Relaxed structures: SiC

Films of SiC with (110) faces were cut to different thicknesses. Hydrogen caps every broken bond. The in-plane lattice was held at the bulk's, and all atoms relaxed.

The (110) surface of SiC (F-43m), 18.6 Å film, hydrogen-capped, relaxed in PBE (Quantum ESPRESSO):
28
Lattice="4.3779 0 0 0 3.0956 0 0 0 32.4223" pbc="T T F"
H 4.104 0 6.461
H 1.586 1.548 6.82
Si 3.269 0 7.712
C 2.213 1.548 7.732
C 4.377 0 9.242
Si 1.088 1.548 9.248
Si 3.28 0 10.792
C 2.186 1.548 10.794
C 4.376 0 12.34
Si 1.093 1.548 12.341
Si 3.281 0 13.889
C 2.187 1.548 13.889
C 4.376 0 15.437
Si 1.092 1.548 15.437
Si 3.281 0 16.985
C 2.187 1.548 16.986
C 4.376 0 18.533
Si 1.092 1.548 18.534
Si 3.282 0 20.081
C 2.187 1.548 20.082
C 4.375 0 21.629
Si 1.091 1.548 21.63
Si 3.277 0 23.174
C 2.188 1.548 23.18
C 0.024 0 24.69
Si 1.081 1.548 24.71
H 3.775 0 25.603
H 1.915 1.548 25.962
